Relaxed structures: CoNiAl

Films of CoNiAl with (11-20) faces were cut to different thicknesses. Each has the bulk's composition, and bare surfaces. The in-plane lattice was held at the bulk's, and all atoms relaxed.

The (11-20) surface of CoNiAl (P3m1), 3.9 Å film, spin-polarized, relaxed in PBEsol (VASP):
9
Lattice="5.845 0 0 0 4.5031 0 0 0 15.601" pbc="T T F"
Al 1.942 0.737 6.368
Ni 3.93 3.769 6.625
Co 5.816 2.254 6.705
Co 0.022 0.053 7.801
Ni 3.826 1.422 7.801
Al 2.001 3.017 7.801
Co 5.816 2.254 8.896
Ni 3.93 3.769 8.976
Al 1.942 0.737 9.233

The (11-20) surface of CoNiAl (P3m1), 5.2 Å film, spin-polarized, relaxed in PBEsol (VASP):
12
Lattice="5.845 0 0 0 4.5031 0 0 0 16.9016" pbc="T T F"
Al 1.961 0.752 6.321
Ni 3.936 3.77 6.69
Co 5.81 2.206 6.764
Al 1.969 3.021 7.707
Co 0.022 0.054 7.783
Ni 3.837 1.454 7.755
Co 0.022 2.306 9.119
Ni 3.837 3.706 9.147
Al 1.969 0.77 9.194
Co 5.81 4.457 10.138
Ni 3.936 1.519 10.212
Al 1.961 3.003 10.58

The (11-20) surface of CoNiAl (P3m1), 6.5 Å film, spin-polarized, relaxed in PBEsol (VASP):
15
Lattice="5.845 0 0 0 4.5031 0 0 0 18.2021" pbc="T T F"
Al 1.961 0.748 6.299
Ni 3.947 3.785 6.683
Co 5.808 2.192 6.776
Al 1.979 3.02 7.675
Co 0.013 0.023 7.819
Ni 3.847 1.462 7.813
Al 1.93 0.766 9.101
Co 0.005 2.298 9.101
Ni 3.871 3.748 9.101
Co 0.013 0.023 10.383
Ni 3.847 1.462 10.389
Al 1.979 3.02 10.527
Co 5.808 2.192 11.426
Ni 3.947 3.785 11.519
Al 1.961 0.748 11.903
